Relaxed structures: Cs3Bi

In Cs3Bi at 2 GPa, every Cs atom was replaced by K or Rb. Each began in the structure of Cs3Bi, and the atoms and the lattice relaxed at 2 GPa within its symmetry.

Cs3Bi (Fm-3m), at 2 GPa, relaxed in r2SCAN (VASP):
{"group": "Fm-3m", "cell": {"a": 8.953}, "sites": [["Bi", "4a", 0, 0, 0], ["Cs", "4b", 0, 0, 0.5], ["Cs", "8c", 0.25, 0.25, 0.25]]}

K3Bi (Fm-3m), at 2 GPa, relaxed in PBEsol (GPAW):
{"group": "Fm-3m", "cell": {"a": 8.189}, "sites": [["Bi", "4a", 0, 0, 0], ["K", "4b", 0, 0, 0.5], ["K", "8c", 0.25, 0.25, 0.25]]}

K3Bi (Fm-3m), at 2 GPa, relaxed in PBE (ABINIT):
{"group": "Fm-3m", "cell": {"a": 8.356}, "sites": [["Bi", "4a", 0, 0, 0], ["K", "4b", 0, 0, 0.5], ["K", "8c", 0.25, 0.25, 0.25]]}

K3Bi (Fm-3m), at 2 GPa, relaxed in r2SCAN (VASP):
{"group": "Fm-3m", "cell": {"a": 8.276}, "sites": [["Bi", "4a", 0, 0, 0], ["K", "4b", 0, 0, 0.5], ["K", "8c", 0.25, 0.25, 0.25]]}

Rb3Bi (Fm-3m), at 2 GPa, relaxed in PBEsol (GPAW):
{"group": "Fm-3m", "cell": {"a": 8.52}, "sites": [["Bi", "4a", 0, 0, 0], ["Rb", "4b", 0, 0, 0.5], ["Rb", "8c", 0.25, 0.25, 0.25]]}

Rb3Bi (Fm-3m), at 2 GPa, relaxed in PBE (ABINIT):
{"group": "Fm-3m", "cell": {"a": 8.7}, "sites": [["Bi", "4a", 0, 0, 0], ["Rb", "4b", 0, 0, 0.5], ["Rb", "8c", 0.25, 0.25, 0.25]]}

Rb3Bi (Fm-3m), at 2 GPa, relaxed in r2SCAN (VASP):
{"group": "Fm-3m", "cell": {"a": 8.617}, "sites": [["Bi", "4a", 0, 0, 0], ["Rb", "4b", 0, 0, 0.5], ["Rb", "8c", 0.25, 0.25, 0.25]]}
